Relaxed structures: Cr3Ge

In Cr3Ge, one Ge atom in 8 was replaced by Si, Ga or Sn. All runs used one cell of 32 atoms, in which the atoms and the lattice relaxed.

Cr3Ge (Pm-3n), relaxed in vdW-DF-cx (VASP):
{"group": "Pm-3n", "cell": {"a": 4.543}, "sites": [["Cr", "6d", 0, 0.25, 0.5], ["Ge", "2a", 0, 0, 0]]}

Si substituting for Ge in Cr3Ge (Pm-3n), 1 in 8, relaxed in r2SCAN (our DFT code):
{"group": "Im-3", "cell": {"a": 9.076}, "sites": [["Cr", "24g", 0, 0.1236, 0.2476], ["Cr", "24g", 0, 0.3752, 0.2497], ["Ge", "6b", 0, 0, 0.5], ["Ge", "8c", 0.25, 0.25, 0.25], ["Si", "2a", 0, 0, 0]]}

Si substituting for Ge in Cr3Ge (Pm-3n), 1 in 8, relaxed in PBEsol (our DFT code):
{"group": "Im-3", "cell": {"a": 9.041}, "sites": [["Cr", "24g", 0, 0.1237, 0.2477], ["Cr", "24g", 0, 0.3752, 0.2497], ["Ge", "6b", 0, 0, 0.5], ["Ge", "8c", 0.25, 0.25, 0.25], ["Si", "2a", 0, 0, 0]]}

Si substituting for Ge in Cr3Ge (Pm-3n), 1 in 8, relaxed in vdW-DF-cx (VASP):
{"group": "Im-3", "cell": {"a": 9.068}, "sites": [["Cr", "24g", 0, 0.1233, 0.2474], ["Cr", "24g", 0, 0.3753, 0.2498], ["Ge", "6b", 0, 0, 0.5], ["Ge", "8c", 0.25, 0.25, 0.25], ["Si", "2a", 0, 0, 0]]}

Ga substituting for Ge in Cr3Ge (Pm-3n), 1 in 8, relaxed in r2SCAN (our DFT code):
{"group": "Im-3", "cell": {"a": 9.094}, "sites": [["Cr", "24g", 0, 0.1251, 0.2502], ["Cr", "24g", 0, 0.3748, 0.2499], ["Ga", "2a", 0, 0, 0], ["Ge", "6b", 0, 0, 0.5], ["Ge", "8c", 0.25, 0.25, 0.25]]}

Ga substituting for Ge in Cr3Ge (Pm-3n), 1 in 8, relaxed in PBEsol (our DFT code):
{"group": "Im-3", "cell": {"a": 9.058}, "sites": [["Cr", "24g", 0, 0.1251, 0.2502], ["Cr", "24g", 0, 0.3748, 0.2499], ["Ga", "2a", 0, 0, 0], ["Ge", "6b", 0, 0, 0.5], ["Ge", "8c", 0.25, 0.25, 0.25]]}

Ga substituting for Ge in Cr3Ge (Pm-3n), 1 in 8, relaxed in vdW-DF-cx (VASP):
{"group": "Im-3", "cell": {"a": 9.083}, "sites": [["Cr", "24g", 0, 0.1248, 0.2497], ["Cr", "24g", 0, 0.3749, 0.2499], ["Ga", "2a", 0, 0, 0], ["Ge", "6b", 0, 0, 0.5], ["Ge", "8c", 0.25, 0.25, 0.25]]}

Sn substituting for Ge in Cr3Ge (Pm-3n), 1 in 8, relaxed in r2SCAN (our DFT code):
{"group": "Im-3", "cell": {"a": 9.149}, "sites": [["Cr", "24g", 0, 0.1287, 0.2573], ["Cr", "24g", 0, 0.3745, 0.2502], ["Ge", "6b", 0, 0, 0.5], ["Ge", "8c", 0.25, 0.25, 0.25], ["Sn", "2a", 0, 0, 0]]}

Sn substituting for Ge in Cr3Ge (Pm-3n), 1 in 8, relaxed in PBEsol (our DFT code):
{"group": "Im-3", "cell": {"a": 9.112}, "sites": [["Cr", "24g", 0, 0.1288, 0.2571], ["Cr", "24g", 0, 0.3744, 0.2503], ["Ge", "6b", 0, 0, 0.5], ["Ge", "8c", 0.25, 0.25, 0.25], ["Sn", "2a", 0, 0, 0]]}

Sn substituting for Ge in Cr3Ge (Pm-3n), 1 in 8, relaxed in vdW-DF-cx (VASP):
{"group": "Im-3", "cell": {"a": 9.138}, "sites": [["Cr", "24g", 0, 0.1291, 0.2568], ["Cr", "24g", 0, 0.3742, 0.2502], ["Ge", "6b", 0, 0, 0.5], ["Ge", "8c", 0.25, 0.25, 0.25], ["Sn", "2a", 0, 0, 0]]}
